Computed properties of YLiOSe (P3m1)

YLiOSe was built from YCuOTe (P3m1; itself made from ZnO by substitution) by replacing Cu by Li, then replacing Te by Se.

PBE: plane-wave DFT (VASP), gave the structure
G0W0@PBE: many-body GW (ABINIT), at the PBE geometry
MACE-MPA-0: machine-learned potential, relaxed for itself

Computing times, on virtual CPUs of a shared server
Method | k-points | One run
PBE (VASP) | 9×9×5 | not given
r2SCAN (VASP) | 9×9×5 | not given
PBE0@PBE (GPAW) | 5×5×3 | 69 s on 2 CPUs
G0W0@PBE (ABINIT) | 4×4×2 | not given
MACE-MPA-0 | n/a | under 1 s on 1 CPU
One run is the wall time to compute the 4-atom cell from scratch, at fixed geometry with those k-points, plus any analysis of its bands, orbitals and charges, which differs between methods.

The G0W0@PBE k-mesh misses a band edge, which was reached by a step of 0.49 eV along the PBE bands. In PBE, the conduction edge lies off the points of symmetry and was only roughly located, which at times puts the electron mass 10% or more off.

data_YLiOSe
_symmetry_space_group_name_H-M 'P3m1'
_symmetry_Int_Tables_number 156
_cell_length_a 3.97
_cell_length_b 3.97
_cell_length_c 5.62
_cell_angle_alpha 90
_cell_angle_beta 90
_cell_angle_gamma 120
loop_
_atom_site_label
_atom_site_fract_x
_atom_site_fract_y
_atom_site_fract_z
O1 0.3333 0.6667 0.8909
Li1 0.3333 0.6667 0.5319
Y1 0 0 0.9215
Se1 0 0 0.4163

Li has 1 O at 2.02 and 3 Se at 2.38 Å; Y has 3 O at 2.30 and 2 Se at 2.78 to 2.84 Å.

Band gap (eV): PBE gives 1.50, G0W0@PBE gives 3.02
Formation energy (eV/atom): PBE gives −2.179, MACE-MPA-0 gives −2.207
Volume per atom (Å³): PBE gives 19.17, MACE-MPA-0 gives 19.25
Mean static permittivity: PBE gives 12.3
Bulk modulus (GPa): PBE gives 74
Harmonic-mean electron mass (m_e): PBE gives 0.830

In PBE the gap is indirect; the valence edge is mainly Se p; the conduction edge is mainly Y d.

At 0 K, PBE finds no imaginary vibration at the zone centre, though MACE-MPA-0 finds it unstable against strain.